Computed properties of SrLiBi (I41md)

This crystal was built from SrCuBi (I41md) by replacing Cu by Li.

Our DFT code relaxed the cell in r2SCAN, with our DFT code's soft PAW datasets, plane waves to 500 eV, Gaussian smearing of 0.1 eV. A copy was also relaxed with the hybrid HSE06 (our DFT code), PBEsol (our DFT code) and the machine-learned potential PET-OMat-S.

Computing times, on virtual CPUs of a shared Intel Xeon server
Method | k-points | One run
r2SCAN (our DFT code) | 8×8×8 | 4.4 min on 1 CPU
PBEsol (our DFT code) | 8×8×8 | 2.7 min on 1 CPU
mBEEF (VASP) | 8×8×8 | not given
r2SCAN+D3(BJ) (our DFT code) | 8×8×8 | 2.3 min on 1 CPU
HSE06 (our DFT code) | 8×8×8 | 3.1 min on 8 CPUs
HISS (our DFT code) | 8×8×8 | 2.3 min on 8 CPUs
PET-OMat-S | n/a | under 1 s on 1 CPU
One run is the wall time to compute the 6-atom cell from scratch, at fixed geometry with those k-points, plus any analysis of its bands, orbitals and charges, which differs between methods.

Spin-orbit coupling is left out of the properties listed below, though the crystal holds Bi.

Tetragonal, I41md (No. 109), with a = 4.705 Å, c = 16.540 Å
Li 4a (0, 0, 0.5833)
Sr 4a (0, 0, 0.9998)
Bi 4a (0, 0, 0.4167)

Band gap (eV): r2SCAN gives 0.67, HSE06 gives 0.65, PBEsol gives 0.24
Formation energy (eV/atom): r2SCAN gives −0.900, HSE06 gives −0.863, PBEsol gives −0.763, PET-OMat-S gives −0.719
Volume per atom (Å³): r2SCAN gives 30.52, HSE06 gives 30.38, PBEsol gives 29.56, PET-OMat-S gives 31.00
Bulk modulus (GPa): PBEsol gives 30, PET-OMat-S gives 28
Harmonic-mean electron mass (m_e): HSE06 gives 0.094
Harmonic-mean hole mass (m_e): r2SCAN gives 0.65, HSE06 gives 0.58
Shear modulus (GPa): PBEsol gives 18, PET-OMat-S gives 16
Debye temperature from elasticity (K): PBEsol gives 193, PET-OMat-S gives 180
Highest TO phonon at Γ (cm⁻¹): r2SCAN gives 382, PBEsol gives 387, PET-OMat-S gives 366

In r2SCAN the gap is indirect; the valence edge is mainly Bi p. r2SCAN+D3(BJ) in our DFT code disagrees on the harmonic-mean electron mass, giving 0.798 m_e.

At 0 K, r2SCAN finds no imaginary vibration at the zone centre.